Crystal record: In4Ga4Sb3AsBi4 (R3m)

In4Ga4Sb3AsBi4 was derived from Al2SbBi (R3m; itself made from AlSb by substitution) by replacing Al by In, then making a 4 + 4 superlattice of In and Ga (0001) planes ({111} on the underlying cubic axes), then replacing 25% of the Sb by As in an ordered pattern.

How was it computed?
The geometry is from PBEsol (420 eV cutoff) under symmetry constraints. Values from the machine-learned potential PET-OMAD-S follow a separate relaxation.

Computing times, on virtual CPUs of a shared Intel Xeon (Granite Rapids) server
Method | k-points | One run
PBEsol | 4×4×4 | 5.1 min on 1 CPU
HSE06+D3(BJ)-ATM | 2×2×2 | 9.3 min on 2 CPUs
PET-OMAD-S | n/a | under 1 s on 1 CPU
One run is the wall time to compute the 16-atom cell from scratch, at fixed geometry with those k-points, plus any analysis of its bands, orbitals and charges, which differs between methods.

The density of states is a broadened average over interpolated bands, and can be 20% or more from the value at the Fermi level itself.

Where are the atoms?
The crystal is trigonal (R3m). Its primitive cell in extended XYZ format, in Å:
16
Lattice="4.5446 0 0 -2.2723 3.9358 0 -2.2723 -1.3119 29.1332" pbc="T T T"
Ga 0 2.624 7.395
Ga 2.272 1.312 14.299
Ga 0 2.624 17.86
Ga 0 0 10.941
In 0 0 21.49
In 0 0 0.173
In 2.272 1.312 4.213
In -2.272 1.312 25.508
As 2.272 1.312 6.838
Sb 0 2.624 20.523
Sb -2.272 1.312 28.317
Sb 0 0 13.601
Bi 0 0 3.054
Bi -2.272 1.312 17.047
Bi 0 0 24.387
Bi 0 2.624 10.136

What is known of its stability?
At 0 K, PET-OMAD-S finds no imaginary vibration in a supercell of 64 atoms. In PBEsol it is unstable against its elements.

What does the calculation predict?
Property | Method and value
Formation energy (eV/atom) | PBEsol gives 0.041, PET-OMAD-S gives 0.004
Volume per atom (Å³) | PBEsol gives 32.57, PET-OMAD-S gives 32.37
Bulk modulus (GPa) | PET-OMAD-S gives 41
Density of states within 0.4 eV of E_F (states/eV per atom) | PBEsol gives 0.14

It has no band gap in PBEsol. With 5×5×5 k-points in place of 4×4×4, PBEsol gives a formation energy of 0.020 eV/atom.